Relaxed structures: Hg3Zn5Te8

In Hg3Zn5Te8, one Zn atom in 10 (site 3 of 4) was replaced by Al or Cu. All runs used one cell of 32 atoms, in which the atoms and the lattice relaxed.

Hg3Zn5Te8 (Cm), relaxed in r2SCAN:
{"group": "Cm", "cell": {"a": 15.375, "b": 8.886, "c": 7.703, "beta": 109.37}, "sites": [["Hg", "2a", 0.3768, 0.5, 0.2571], ["Hg", "4b", 0.125, 0.2486, 0.2541], ["Te", "2a", 0.1836, 0.5, 0.1039], ["Te", "2a", 0.1938, 0, 0.1164], ["Te", "2a", 0.4362, 0, 0.6182], ["Te", "2a", 0.4414, 0.5, 0.6467], ["Te", "4b", 0.1901, 0.2497, 0.6402], ["Te", "4b", 0.4319, 0.2386, 0.1136], ["Zn", "2a", 0.122, 0.5, 0.7418], ["Zn", "2a", 0.1266, 0, 0.7529], ["Zn", "2a", 0.3755, 0, 0.2504], ["Zn", "4b", 0.3751, 0.2462, 0.7483]]}

Hg3Zn5Te8 (Cm), relaxed in PBEsol:
{"group": "Cm", "cell": {"a": 15.246, "b": 8.816, "c": 7.632, "beta": 109.36}, "sites": [["Hg", "2a", 0.3768, 0.5, 0.2566], ["Hg", "4b", 0.1251, 0.2485, 0.2539], ["Te", "2a", 0.1837, 0.5, 0.1044], ["Te", "2a", 0.1938, 0, 0.1165], ["Te", "2a", 0.4363, 0, 0.6188], ["Te", "2a", 0.4412, 0.5, 0.6463], ["Te", "4b", 0.1901, 0.2497, 0.6403], ["Te", "4b", 0.432, 0.2387, 0.114], ["Zn", "2a", 0.1219, 0.5, 0.7414], ["Zn", "2a", 0.1264, 0, 0.7524], ["Zn", "2a", 0.3756, 0, 0.2511], ["Zn", "4b", 0.375, 0.2464, 0.7481]]}

Hg3Zn5Te8 (Cm), relaxed in HSE06:
{"group": "Cm", "cell": {"a": 15.432, "b": 8.911, "c": 7.721, "beta": 109.44}, "sites": [["Hg", "2a", 0.3768, 0.5, 0.2552], ["Hg", "4b", 0.1251, 0.2489, 0.2533], ["Te", "2a", 0.1842, 0.5, 0.1065], ["Te", "2a", 0.1931, 0, 0.1175], ["Te", "2a", 0.4364, 0, 0.6195], ["Te", "2a", 0.4408, 0.5, 0.644], ["Te", "4b", 0.1898, 0.2497, 0.6388], ["Te", "4b", 0.4325, 0.2395, 0.115], ["Zn", "2a", 0.1224, 0.5, 0.7428], ["Zn", "2a", 0.1263, 0, 0.7525], ["Zn", "2a", 0.3753, 0, 0.2508], ["Zn", "4b", 0.375, 0.2468, 0.7484]]}

Al substituting for Zn (site 3 of 4) in Hg3Zn5Te8 (Cm), 1 in 10, relaxed in r2SCAN:
32
Lattice="0 -8.9172 0 5.1349 4.4586 7.3305 -10.2474 4.4586 7.3146" pbc="T T T"
Hg 1.255 -6.615 1.886
Hg 1.255 -2.302 1.886
Hg -2.496 0 1.915
Te -2.563 -4.459 4.491
Te -6.407 -2.238 4.677
Te 1.274 -2.225 4.694
Te -6.407 2.238 4.677
Te 1.274 2.225 4.694
Te -2.577 0 4.772
Zn -0.035 -4.459 5.431
Zn -3.839 -2.288 5.45
Zn -3.839 2.288 5.45
Zn -7.644 -4.459 5.522
Zn 3.827 -2.214 5.5
Zn 0.004 0 5.526
Zn 3.827 2.214 5.5
Te -7.657 0 8.03
Te -3.89 -2.339 8.137
Te 3.793 -2.109 8.143
Te 3.793 2.109 8.143
Te -3.89 2.339 8.137
Te 0.044 4.459 8.063
Te 0.102 0 8.169
Te -7.585 4.459 8.191
Zn 2.561 0 9.138
Al -5.112 4.459 9.096
Hg -1.231 -2.256 9.195
Hg -1.231 2.256 9.195
Hg -5.123 0 9.309
Te -5.128 4.459 11.798
Te -5.104 0 12.146
Zn -2.558 4.459 12.73

Al substituting for Zn (site 3 of 4) in Hg3Zn5Te8 (Cm), 1 in 10, relaxed in PBEsol:
32
Lattice="0 -8.859 0 5.0966 4.4295 7.2403 -10.1832 4.4295 7.2332" pbc="T T T"
Hg 1.242 -6.597 1.864
Hg 1.242 -2.262 1.864
Hg -2.503 0 1.879
Te -2.542 -4.43 4.453
Te -6.36 -2.221 4.632
Te 1.267 -2.21 4.646
Te -6.36 2.221 4.632
Te 1.267 2.21 4.646
Te -2.553 0 4.704
Zn -7.593 -4.43 5.439
Zn -0.029 -4.43 5.36
Zn -3.806 -2.266 5.377
Zn 3.807 -2.202 5.423
Zn 3.807 2.202 5.423
Zn -3.806 2.266 5.377
Zn 0.008 0 5.452
Te -3.868 -2.297 8.048
Te -7.634 0 7.958
Te -3.868 2.297 8.048
Te 0.024 4.43 7.978
Te 3.76 -2.106 8.053
Te 0.101 0 8.078
Te 3.76 2.106 8.053
Te -7.55 4.43 8.092
Zn 2.545 0 9.035
Al -5.08 4.43 9.003
Hg -1.236 -2.23 9.083
Hg -1.236 2.23 9.083
Hg -5.123 0 9.177
Te -5.093 4.43 11.693
Te -5.073 0 11.979
Zn -2.536 4.43 12.579

Al substituting for Zn (site 3 of 4) in Hg3Zn5Te8 (Cm), 1 in 10, relaxed in HSE06:
32
Lattice="0 -8.9649 0 5.143 4.4825 7.3279 -10.2953 4.4825 7.3342" pbc="T T T"
Hg 1.274 -6.678 1.888
Hg 1.274 -2.287 1.888
Hg -2.537 0 1.876
Te -2.582 -4.482 4.516
Te -6.439 -2.249 4.692
Te 1.268 -2.236 4.695
Te -2.596 0 4.741
Te -6.439 2.249 4.692
Te 1.268 2.236 4.695
Zn -0.034 -4.482 5.441
Zn -7.682 -4.482 5.522
Zn -3.857 -2.291 5.465
Zn 3.836 -2.239 5.497
Zn -0.007 0 5.522
Zn 3.836 2.239 5.497
Zn -3.857 2.291 5.465
Te -7.729 0 8.069
Te 0.004 4.482 8.089
Te -3.916 -2.35 8.177
Te 3.808 -2.138 8.16
Te 0.084 0 8.179
Te 3.808 2.138 8.16
Te -3.916 2.35 8.177
Te -7.613 4.482 8.212
Zn 2.567 0 9.141
Al -5.14 4.482 9.122
Hg -1.236 -2.253 9.208
Hg -1.236 2.253 9.208
Hg -5.177 0 9.26
Te -5.164 4.482 11.818
Te -5.141 0 12.099
Zn -2.573 4.482 12.75

Cu substituting for Zn (site 3 of 4) in Hg3Zn5Te8 (Cm), 1 in 10, relaxed in r2SCAN:
32
Lattice="0 -8.7975 0 5.115 4.3988 7.2667 -10.2457 4.3988 7.2777" pbc="T T T"
Hg 1.273 -6.657 1.83
Zn -2.55 -4.399 1.84
Hg 1.273 -2.14 1.83
Hg -2.55 0 1.906
Te -2.562 -4.399 4.503
Te 1.289 -2.195 4.642
Te 1.289 2.195 4.642
Te -6.406 -2.199 4.653
Te -2.559 0 4.726
Te -6.406 2.199 4.653
Zn -0.024 -4.399 5.396
Zn -7.682 -4.399 5.495
Zn -3.851 -2.235 5.469
Zn 0.021 0 5.479
Zn -3.851 2.235 5.469
Te -7.677 0 8.042
Te -0.006 4.399 8.03
Te -3.94 -2.374 8.114
Te 3.779 -2.102 8.086
Te 0.113 0 8.122
Te 3.779 2.102 8.086
Te -3.94 2.374 8.114
Te -7.481 4.399 8.126
Hg -1.348 -2.183 9.109
Hg -5.067 0 9.112
Hg -1.348 2.183 9.109
Cu -5.132 4.399 9.117
Te -5.124 4.399 11.716
Te -5.124 0 11.956
Zn -6.38 2.262 12.698
Zn -2.634 4.399 12.67
Zn -6.38 6.535 12.698

Cu substituting for Zn (site 3 of 4) in Hg3Zn5Te8 (Cm), 1 in 10, relaxed in PBEsol:
32
Lattice="0 -8.7212 0 5.0726 4.3606 7.2025 -10.159 4.3606 7.2122" pbc="T T T"
Hg 1.263 -6.598 1.813
Zn -2.53 -4.361 1.829
Hg 1.263 -2.123 1.813
Hg -2.527 0 1.884
Te -2.543 -4.361 4.468
Te -6.352 -2.18 4.612
Te 1.28 -2.176 4.6
Te -6.352 2.18 4.612
Te 1.28 2.176 4.6
Te -2.538 0 4.679
Zn -0.025 -4.361 5.346
Zn -7.619 -4.361 5.445
Zn -3.818 -2.214 5.424
Zn 0.018 0 5.425
Zn -3.818 2.214 5.424
Te -3.909 -2.358 8.048
Te 3.75 -2.084 8.014
Te -7.609 0 7.971
Te 0.111 0 8.049
Te 3.75 2.084 8.014
Te -3.909 2.358 8.048
Te -0.004 4.361 7.962
Te -7.411 4.361 8.056
Hg -1.336 -2.163 9.028
Hg -5.022 0 9.029
Hg -1.336 2.163 9.028
Cu -5.09 4.361 9.045
Te -5.08 4.361 11.604
Te -5.08 0 11.845
Zn -6.325 2.242 12.583
Zn -2.611 4.361 12.554
Zn -6.325 6.479 12.583

Cu substituting for Zn (site 3 of 4) in Hg3Zn5Te8 (Cm), 1 in 10, relaxed in HSE06:
32
Lattice="0 -8.8227 0 5.1185 4.4113 7.2871 -10.2771 4.4113 7.3153" pbc="T T T"
Hg 1.278 -6.671 1.836
Hg 1.278 -2.151 1.836
Zn -2.563 -4.411 1.855
Hg -2.56 0 1.899
Te -2.576 -4.411 4.529
Te 1.288 -2.201 4.647
Te 1.288 2.201 4.647
Te -6.428 -2.205 4.664
Te -2.571 0 4.716
Te -6.428 2.205 4.664
Zn -0.026 -4.411 5.418
Zn -7.707 -4.411 5.521
Zn -3.863 -2.235 5.494
Zn 0.012 0 5.493
Zn -3.863 2.235 5.494
Te -3.951 -2.368 8.149
Te 3.782 -2.116 8.123
Te -7.699 0 8.093
Te 3.782 2.116 8.123
Te -3.951 2.368 8.149
Te -0.019 4.411 8.07
Te 0.087 0 8.152
Te -7.526 4.411 8.165
Hg -1.356 -2.192 9.143
Hg -5.088 0 9.147
Hg -1.356 2.192 9.143
Cu -5.158 4.411 9.172
Te -5.151 4.411 11.785
Te -5.151 0 11.986
Zn -2.649 4.411 12.723
Zn -6.405 2.266 12.759
Zn -6.405 6.557 12.759
